Relaxed structures: KCaBiI6

In KCaBiI6, every Ca atom was replaced by Sr or Ba. Each began in the structure of KCaBiI6, and the atoms and the lattice relaxed within its symmetry.

KCaBiI6 (P312), relaxed in LDA (VASP):
{"group": "P312", "cell": {"a": 7.786, "c": 7.17}, "sites": [["Bi", "1f", "2/3", "1/3", 0.5], ["Ca", "1d", "1/3", "2/3", 0.5], ["I", "6l", 0.3677, 0, 0.7498], ["K", "1a", 0, 0, 0]]}

KCaBiI6 (P312), relaxed in r2SCAN+SOC (our DFT code):
{"group": "P312", "cell": {"a": 7.993, "c": 7.647}, "sites": [["Bi", "1f", "2/3", "1/3", 0.5], ["Ca", "1d", "1/3", "2/3", 0.5], ["I", "6l", 0.3652, 0.0023, 0.736], ["K", "1a", 0, 0, 0]]}

KCaBiI6 (P312), relaxed in WC (SIESTA):
{"group": "P312", "cell": {"a": 7.948, "c": 7.5}, "sites": [["Bi", "1f", "2/3", "1/3", 0.5], ["Ca", "1d", "1/3", "2/3", 0.5], ["I", "6l", 0.3722, 0.0003, 0.7429], ["K", "1a", 0, 0, 0]]}

KSrBiI6 (P312), relaxed in PBEsol (our DFT code):
{"group": "P312", "cell": {"a": 8.093, "c": 7.45}, "sites": [["Bi", "1f", "2/3", "1/3", 0.5], ["I", "6l", 0.3729, 0.0158, 0.7441], ["K", "1a", 0, 0, 0], ["Sr", "1d", "1/3", "2/3", 0.5]]}

KSrBiI6 (P312), relaxed in LDA (VASP):
{"group": "P312", "cell": {"a": 7.976, "c": 7.126}, "sites": [["Bi", "1f", "2/3", "1/3", 0.5], ["I", "6l", 0.3706, 0.0142, 0.7544], ["K", "1a", 0, 0, 0], ["Sr", "1d", "1/3", "2/3", 0.5]]}

KSrBiI6 (P312), relaxed in r2SCAN+SOC (our DFT code):
{"group": "P312", "cell": {"a": 8.188, "c": 7.602}, "sites": [["Bi", "1f", "2/3", "1/3", 0.5], ["I", "6l", 0.3687, 0.0158, 0.7404], ["K", "1a", 0, 0, 0], ["Sr", "1d", "1/3", "2/3", 0.5]]}

KSrBiI6 (P312), relaxed in WC (SIESTA):
{"group": "P312", "cell": {"a": 8.147, "c": 7.428}, "sites": [["Bi", "1f", "2/3", "1/3", 0.5], ["I", "6l", 0.3759, 0.0139, 0.7481], ["K", "1a", 0, 0, 0], ["Sr", "1d", "1/3", "2/3", 0.5]]}

KBaBiI6 (P312), relaxed in PBEsol (our DFT code):
{"group": "P312", "cell": {"a": 8.327, "c": 7.353}, "sites": [["Ba", "1d", "1/3", "2/3", 0.5], ["Bi", "1f", "2/3", "1/3", 0.5], ["I", "6l", 0.3749, 0.0299, 0.7471], ["K", "1a", 0, 0, 0]]}

KBaBiI6 (P312), relaxed in LDA (VASP):
{"group": "P312", "cell": {"a": 8.207, "c": 7.036}, "sites": [["Ba", "1d", "1/3", "2/3", 0.5], ["Bi", "1f", "2/3", "1/3", 0.5], ["I", "6l", 0.3721, 0.0286, 0.757], ["K", "1a", 0, 0, 0]]}

KBaBiI6 (P312), relaxed in r2SCAN+SOC (our DFT code):
{"group": "P312", "cell": {"a": 8.422, "c": 7.529}, "sites": [["Ba", "1d", "1/3", "2/3", 0.5], ["Bi", "1f", "2/3", "1/3", 0.5], ["I", "6l", 0.3712, 0.0303, 0.7435], ["K", "1a", 0, 0, 0]]}

KBaBiI6 (P312), relaxed in WC (SIESTA):
{"group": "P312", "cell": {"a": 8.389, "c": 7.312}, "sites": [["Ba", "1d", "1/3", "2/3", 0.5], ["Bi", "1f", "2/3", "1/3", 0.5], ["I", "6l", 0.378, 0.0281, 0.7518], ["K", "1a", 0, 0, 0]]}

KSrBiI6 (P312), held on the lattice of KCaBiI6, relaxed in r2SCAN (our DFT code):
{"group": "P312", "cell": {"a": 7.982, "c": 7.646}, "sites": [["Bi", "1f", "2/3", "1/3", 0.5], ["I", "6l", 0.3656, 0.0157, 0.7424], ["K", "1a", 0, 0, 0], ["Sr", "1d", "1/3", "2/3", 0.5]]}

KSrBiI6 (P312), held on the lattice of KCaBiI6, relaxed in PBEsol (our DFT code):
{"group": "P312", "cell": {"a": 7.894, "c": 7.51}, "sites": [["Bi", "1f", "2/3", "1/3", 0.5], ["I", "6l", 0.3698, 0.0144, 0.7473], ["K", "1a", 0, 0, 0], ["Sr", "1d", "1/3", "2/3", 0.5]]}

KSrBiI6 (P312), held on the lattice of KCaBiI6, relaxed in LDA (VASP):
{"group": "P312", "cell": {"a": 7.786, "c": 7.169}, "sites": [["Bi", "1f", "2/3", "1/3", 0.5], ["I", "6l", 0.3689, 0.0128, 0.7582], ["K", "1a", 0, 0, 0], ["Sr", "1d", "1/3", "2/3", 0.5]]}

KSrBiI6 (P312), held on the lattice of KCaBiI6, relaxed in r2SCAN+SOC (our DFT code):
{"group": "P312", "cell": {"a": 7.993, "c": 7.649}, "sites": [["Bi", "1f", "2/3", "1/3", 0.5], ["I", "6l", 0.3653, 0.0146, 0.7433], ["K", "1a", 0, 0, 0], ["Sr", "1d", "1/3", "2/3", 0.5]]}

KSrBiI6 (P312), held on the lattice of KCaBiI6, relaxed in WC (SIESTA):
{"group": "P312", "cell": {"a": 7.948, "c": 7.5}, "sites": [["Bi", "1f", "2/3", "1/3", 0.5], ["I", "6l", 0.373, 0.0124, 0.7512], ["K", "1a", 0, 0, 0], ["Sr", "1d", "1/3", "2/3", 0.5]]}
